Relaxed structures from a DFT study of Sb on Sn's site in SnO2 (P42/mnm)

They can include metastable forms, forms that only their symmetry keeps from distorting, and reference structures, such as a clean host or a free molecule. Many lattices were held, and may come from another functional.

A supercell with the defect (48 O, 1 Sb and 23 Sn atoms, charge +1), relaxed in r2SCAN:
72
Lattice="9.5296 0 0 0 9.5296 0 0 0 9.6208" pbc="T T T"
Sb 0 0 0
Sn 4.765 0 0
O 1.414 1.414 0
O 6.224 1.457 0
O 3.29 3.29 0
O 8.073 3.305 0
Sn 0 4.765 0
Sn 4.765 4.765 0
O 1.457 6.224 0
O 6.24 6.24 0
O 3.305 8.073 0
O 8.116 8.116 0
O 8.625 0.905 1.539
O 0.905 8.624 1.539
O 3.832 0.923 1.6
Sn 2.385 2.385 1.612
Sn 7.135 2.395 1.597
O 0.923 3.832 1.6
O 5.685 3.845 1.601
O 3.845 5.685 1.601
O 8.606 5.697 1.6
Sn 2.395 7.135 1.597
Sn 7.145 7.145 1.612
O 5.698 8.606 1.6
Sn 0 0 3.214
Sn 4.765 0 3.205
O 1.449 1.448 3.2
O 6.244 1.443 3.196
O 3.306 3.306 3.21
O 8.087 3.286 3.196
Sn 0 4.765 3.205
Sn 4.765 4.765 3.211
O 1.443 6.243 3.196
O 6.223 6.223 3.21
O 3.286 8.087 3.196
O 8.081 8.081 3.2
O 3.843 0.928 4.81
O 8.605 0.925 4.81
Sn 2.381 2.381 4.81
Sn 7.147 2.382 4.81
O 0.929 3.843 4.81
O 5.693 3.836 4.81
O 3.836 5.693 4.81
O 8.601 5.686 4.81
Sn 2.382 7.147 4.81
Sn 7.148 7.148 4.81
O 0.925 8.605 4.81
O 5.686 8.601 4.81
Sn 0 0 6.407
Sn 4.765 0 6.415
O 1.449 1.448 6.42
O 6.243 1.443 6.425
O 3.306 3.306 6.411
O 8.087 3.286 6.424
Sn 0 4.765 6.415
Sn 4.765 4.765 6.41
O 1.443 6.243 6.424
O 6.224 6.223 6.411
O 3.286 8.087 6.424
O 8.081 8.081 6.42
O 3.832 0.923 8.021
Sn 2.385 2.385 8.008
Sn 7.135 2.395 8.024
O 0.923 3.832 8.021
O 5.685 3.845 8.02
O 3.845 5.684 8.02
O 8.606 5.697 8.021
Sn 2.395 7.134 8.024
Sn 7.145 7.145 8.008
O 5.698 8.606 8.021
O 8.625 0.905 8.082
O 0.905 8.624 8.082

A supercell with the defect (128 O, 1 Sb and 63 Sn atoms, charge +1), relaxed in r2SCAN:
192
Lattice="-9.5296 -9.5296 0 9.5296 -9.5296 0 0 -9.5296 12.8278" pbc="T T T"
O -1.453 -15.757 0
Sn 0.001 -14.289 0
O -3.308 -12.838 0
O 1.462 -12.841 0
O -6.228 -10.983 0
O -1.459 -10.988 0
O 3.312 -10.991 0
Sn -4.76 -9.529 0
Sn 0 -9.53 0
Sn 4.76 -9.53 0
O -8.117 -8.118 0
O -3.312 -8.069 0
O 1.459 -8.071 0
O 6.228 -8.077 0
O -6.241 -6.241 0
O -1.462 -6.218 0
O 3.308 -6.221 0
Sn -4.765 -4.765 0
Sn -0.001 -4.77 0
Sn 4.765 -4.765 0
O -3.288 -3.289 0
O 1.453 -3.302 0
O -1.412 -1.412 0
Sb 0 0 0
O -0.904 -18.155 1.539
O -8.625 -10.434 1.539
Sn -2.395 -16.664 1.597
Sn 2.384 -16.675 1.614
O -3.843 -15.217 1.603
O 0.921 -15.235 1.597
O -5.687 -13.372 1.603
O -0.926 -13.376 1.604
O 3.843 -13.372 1.599
Sn -7.134 -11.925 1.597
Sn -2.382 -11.912 1.603
Sn 2.382 -11.912 1.603
Sn 7.145 -11.914 1.614
O -3.847 -10.456 1.604
O 0.926 -10.456 1.602
O 5.705 -10.451 1.597
O -5.705 -8.608 1.597
O -0.926 -8.603 1.602
O 3.847 -8.603 1.604
Sn -2.382 -7.148 1.603
Sn 2.382 -7.147 1.603
O -3.843 -5.687 1.599
O 0.926 -5.683 1.604
O -0.921 -3.824 1.597
Sn 0 -19.059 3.219
O -3.282 -17.619 3.195
O 1.449 -17.611 3.2
O -1.44 -15.777 3.195
O 3.304 -15.754 3.211
Sn -4.765 -14.294 3.209
Sn 0.003 -14.297 3.206
Sn 4.765 -14.294 3.21
O -8.089 -12.812 3.195
O -3.309 -12.839 3.204
O 1.462 -12.843 3.204
O 6.225 -12.834 3.211
O -6.248 -10.969 3.195
O -1.458 -10.987 3.205
O 3.313 -10.991 3.204
O 8.081 -10.978 3.2
Sn -4.767 -9.527 3.206
Sn 0 -9.53 3.204
Sn 4.767 -9.532 3.206
O -3.313 -8.068 3.204
O 1.458 -8.072 3.205
O -1.462 -6.216 3.204
O 3.309 -6.22 3.204
Sn -0.003 -4.762 3.206
O 0.924 -19.984 4.808
O -0.924 -18.134 4.808
O 3.835 -18.135 4.809
Sn -2.382 -16.677 4.811
Sn 2.382 -16.677 4.817
O -3.838 -15.222 4.806
O 0.924 -15.225 4.809
O 5.689 -15.219 4.811
O -5.692 -13.367 4.806
O -0.928 -13.376 4.807
O 3.84 -13.369 4.811
O 8.606 -13.363 4.809
Sn -7.148 -11.911 4.811
Sn -2.383 -11.913 4.807
Sn 2.383 -11.913 4.81
Sn 7.148 -11.911 4.817
O -3.847 -10.458 4.807
O 0.926 -10.456 4.807
O 5.695 -10.454 4.809
O -0.926 -8.603 4.807
O 3.847 -8.601 4.807
Sn -2.383 -7.147 4.81
Sn 2.383 -7.147 4.807
O 0.928 -5.683 4.807
O 1.456 -22.365 6.413
O -1.457 -20.515 6.417
O 3.306 -20.514 6.413
Sn 0 -19.059 6.421
O -3.306 -17.604 6.413
O 1.457 -17.603 6.417
O -6.222 -15.751 6.41
O -1.456 -15.753 6.413
O 3.308 -15.751 6.418
Sn -4.765 -14.294 6.413
Sn 0 -14.294 6.414
Sn 4.765 -14.294 6.415
O -3.308 -12.838 6.41
O 1.456 -12.836 6.414
O 6.222 -12.838 6.418
O -1.457 -10.986 6.411
O 3.306 -10.985 6.415
Sn -4.765 -9.53 6.414
Sn 0 -9.53 6.407
Sn 4.765 -9.53 6.414
O -3.306 -8.074 6.414
O 1.457 -8.074 6.411
O -1.456 -6.223 6.414
Sn 0 -4.765 6.414
O -0.928 -22.906 8.021
Sn -2.383 -21.442 8.021
Sn 2.383 -21.442 8.018
O -3.847 -19.988 8.021
O 0.926 -19.985 8.021
O -5.695 -18.135 8.019
O -0.926 -18.133 8.021
O 3.847 -18.13 8.021
Sn -7.148 -16.678 8.011
Sn -2.383 -16.676 8.018
Sn 2.383 -16.676 8.021
Sn 7.148 -16.677 8.017
O -8.606 -15.225 8.019
O -3.84 -15.219 8.017
O 0.928 -15.212 8.021
O 5.692 -15.222 8.021
O -5.689 -13.369 8.017
O -0.924 -13.364 8.019
O 3.838 -13.367 8.021
Sn -2.382 -11.911 8.011
Sn 2.382 -11.912 8.017
O -3.835 -10.454 8.019
O 0.924 -10.454 8.02
O -0.924 -8.605 8.02
Sn 0.003 -23.826 9.622
O -3.309 -22.368 9.624
O 1.462 -22.373 9.623
O -1.458 -20.517 9.623
O 3.313 -20.52 9.623
Sn -4.767 -19.057 9.622
Sn 0 -19.059 9.624
Sn 4.767 -19.062 9.622
O -8.081 -17.611 9.628
O -3.313 -17.598 9.623
O 1.458 -17.602 9.623
O 6.248 -17.619 9.633
O -6.225 -15.754 9.616
O 8.089 -15.777 9.633
O -1.462 -15.745 9.623
O 3.309 -15.75 9.624
Sn -4.765 -14.294 9.618
Sn -0.003 -14.292 9.622
Sn 4.765 -14.294 9.618
O -3.304 -12.835 9.616
O 1.44 -12.812 9.633
O -1.449 -10.978 9.628
O 3.282 -10.97 9.633
Sn 0 -9.53 9.609
O 0.921 -24.764 11.23
O -0.926 -22.906 11.224
O 3.843 -22.902 11.228
Sn -2.382 -21.441 11.225
Sn 2.382 -21.441 11.224
O -3.847 -19.986 11.224
O 0.926 -19.985 11.226
O 5.705 -19.981 11.23
O -5.705 -18.138 11.23
O -0.926 -18.133 11.226
O 3.847 -18.132 11.224
Sn -7.145 -16.675 11.214
Sn -2.382 -16.677 11.224
Sn 2.382 -16.677 11.225
Sn 7.134 -16.664 11.23
O -3.843 -15.217 11.228
O 0.926 -15.213 11.224
O 5.687 -15.217 11.224
O -0.921 -13.354 11.23
O 3.843 -13.372 11.224
Sn -2.384 -11.914 11.214
Sn 2.395 -11.925 11.23
O 8.625 -18.155 11.289
O 0.904 -10.434 11.289

A supercell with the defect (48 O, 1 Sb and 23 Sn atoms, charge +1), relaxed in HSE06:
72
Lattice="9.5124 0 0 0 9.5124 0 0 0 9.5805" pbc="T T T"
Sb 0 0 0
Sn 4.756 0 0
O 1.408 1.408 0
O 6.213 1.456 0
O 3.281 3.281 0
O 8.056 3.3 0
Sn 0 4.756 0
Sn 4.756 4.756 0
O 1.456 6.213 0
O 6.231 6.231 0
O 3.3 8.056 0
O 8.104 8.104 0
O 8.611 0.901 1.529
O 0.901 8.611 1.529
O 3.825 0.92 1.593
Sn 2.379 2.379 1.606
Sn 7.121 2.392 1.59
O 0.92 3.825 1.593
O 5.673 3.839 1.594
O 3.839 5.673 1.593
O 8.593 5.687 1.593
Sn 2.391 7.121 1.59
Sn 7.133 7.133 1.606
O 5.687 8.593 1.593
Sn 0 0 3.199
Sn 4.756 0 3.192
O 1.446 1.446 3.187
O 6.232 1.442 3.183
O 3.299 3.299 3.196
O 8.07 3.28 3.183
Sn 0 4.756 3.192
Sn 4.756 4.756 3.197
O 1.443 6.232 3.182
O 6.214 6.214 3.196
O 3.28 8.07 3.182
O 8.066 8.066 3.187
O 3.837 0.925 4.79
O 8.59 0.922 4.79
Sn 2.377 2.377 4.79
Sn 7.134 2.378 4.79
O 0.925 3.837 4.79
O 5.682 3.831 4.79
O 3.831 5.682 4.79
O 8.587 5.676 4.79
Sn 2.378 7.134 4.79
Sn 7.136 7.135 4.79
O 0.922 8.59 4.79
O 5.676 8.587 4.79
Sn 0 0 6.381
Sn 4.756 0 6.388
O 1.446 1.446 6.394
O 6.232 1.442 6.398
O 3.299 3.299 6.384
O 8.07 3.28 6.398
Sn 0 4.756 6.388
Sn 4.756 4.756 6.383
O 1.442 6.232 6.398
O 6.214 6.214 6.384
O 3.28 8.07 6.398
O 8.066 8.066 6.394
O 3.825 0.92 7.987
Sn 2.379 2.379 7.975
Sn 7.121 2.391 7.99
O 0.92 3.825 7.987
O 5.673 3.839 7.987
O 3.839 5.673 7.987
O 8.593 5.687 7.987
Sn 2.392 7.121 7.99
Sn 7.133 7.133 7.975
O 5.687 8.593 7.987
O 8.611 0.901 8.052
O 0.901 8.611 8.052

A supercell with the defect (48 O, 1 Sb and 23 Sn atoms, charge +1), relaxed in PBEsol:
72
Lattice="9.5435 0 0 0 9.5435 0 0 0 9.6478" pbc="T T T"
Sb 0 0 0
Sn 4.772 0 0
O 1.421 1.421 0
O 6.236 1.46 0
O 3.293 3.293 0
O 8.083 3.308 0
Sn 0 4.772 0
Sn 4.772 4.772 0
O 1.46 6.236 0
O 6.25 6.25 0
O 3.308 8.083 0
O 8.122 8.123 0
O 8.636 0.907 1.549
O 0.907 8.637 1.549
O 3.84 0.923 1.604
Sn 2.389 2.389 1.618
Sn 7.144 2.4 1.602
O 0.923 3.84 1.605
O 5.691 3.853 1.605
O 3.853 5.691 1.605
O 8.621 5.704 1.604
Sn 2.4 7.144 1.602
Sn 7.155 7.155 1.618
O 5.704 8.621 1.605
Sn 0 0 3.223
Sn 4.772 0 3.215
O 6.255 1.446 3.206
O 1.453 1.453 3.21
O 3.309 3.309 3.219
O 8.097 3.289 3.206
Sn 0 4.772 3.215
Sn 4.772 4.772 3.22
O 6.234 6.234 3.219
O 1.447 6.255 3.206
O 3.289 8.097 3.206
O 8.091 8.091 3.21
O 3.851 0.929 4.824
O 8.619 0.925 4.824
Sn 2.384 2.384 4.824
Sn 7.158 2.386 4.824
O 5.699 3.844 4.824
O 0.929 3.851 4.824
O 3.844 5.699 4.824
O 8.615 5.692 4.824
Sn 2.386 7.158 4.824
Sn 7.159 7.159 4.824
O 0.925 8.619 4.824
O 5.692 8.615 4.824
Sn 0 0 6.425
Sn 4.772 0 6.433
O 6.255 1.447 6.442
O 1.453 1.453 6.438
O 3.309 3.309 6.428
O 8.097 3.289 6.442
Sn 0 4.772 6.433
Sn 4.772 4.772 6.428
O 6.234 6.234 6.428
O 1.447 6.255 6.442
O 3.289 8.097 6.442
O 8.091 8.091 6.438
O 3.84 0.923 8.043
Sn 2.389 2.389 8.03
Sn 7.144 2.4 8.046
O 0.923 3.84 8.043
O 5.691 3.853 8.043
O 3.853 5.691 8.042
O 8.621 5.704 8.043
Sn 2.4 7.144 8.046
Sn 7.155 7.155 8.03
O 5.704 8.621 8.043
O 8.637 0.907 8.099
O 0.907 8.636 8.099
